Computed properties of Na2PbGeTe3Se (Cm)

This crystal was derived from Na2PbGeSe4 (Cm) by replacing 75% of the Se by Te in an ordered pattern.

Method
The geometry is from r2SCAN (our DFT code, 500 eV cutoff) under symmetry constraints. Single-point runs followed with the hybrid HSE06 (our DFT code). Values from PBEsol (our DFT code) follow a separate relaxation.

Computing times, on virtual CPUs of a shared Intel Xeon server
Method | k-points | One run
r2SCAN (our DFT code) | 5×5×5 | 3 min on 2 CPUs
PBEsol (our DFT code) | 5×5×5 | 3.1 min on 1 CPU
r2SCAN+rVV10 (our DFT code) | 5×5×5 | 2.7 min on 1 CPU
TASK (GPAW) | 5×5×5 | not given
HSE06 (our DFT code) | 3×3×3 | 4.1 min on 1 CPU
One run is the wall time to compute the 8-atom cell from scratch, at fixed geometry with those k-points, plus any analysis of its bands, orbitals and charges, which differs between methods.

Spin-orbit coupling is left out of the properties listed below, though the crystal holds Pb and Te.

Structure
The crystal is monoclinic (Cm). Its primitive cell in extended XYZ format, in Å:
8
Lattice="-2.4016 -3.1191 -5.6528 -2.4016 -3.1191 5.6528 -2.1253 6.1995 0" pbc="T T T"
Na -4.34 3.294 -3.13
Na -4.34 3.294 3.13
Ge -4.51 -1.681 0
Te -1.895 -1.674 0
Te -3.022 0.282 3.511
Te -3.022 0.282 -3.511
Se -5.247 0.565 0
Pb -2.494 1.777 0

Properties
Property | r2SCAN | HSE06 | PBEsol
Band gap (eV) | 1.02 | 1.40 | 0.50
Formation energy (eV/atom) | −0.645 | n/a | −0.504
Volume per atom (Å³) | 30.41 | n/a | 28.73
Bulk modulus (GPa) | n/a | n/a | 24
Harmonic-mean electron mass (m_e) | 0.510 | n/a | 0.339

In r2SCAN the gap is indirect; the valence edge is mainly Te p; the conduction edge is mainly Te p and Ge s.

Stability
At 0 K, r2SCAN finds no imaginary vibration at the zone centre, though the machine-learned potential PET-MAD-S 1.6 finds a vibration that is very soft or unstable. Its r2SCAN energy of mixing from Na2PbGeSe4 and Na2PbGeTe4 in the Cm structure is −6 meV/atom.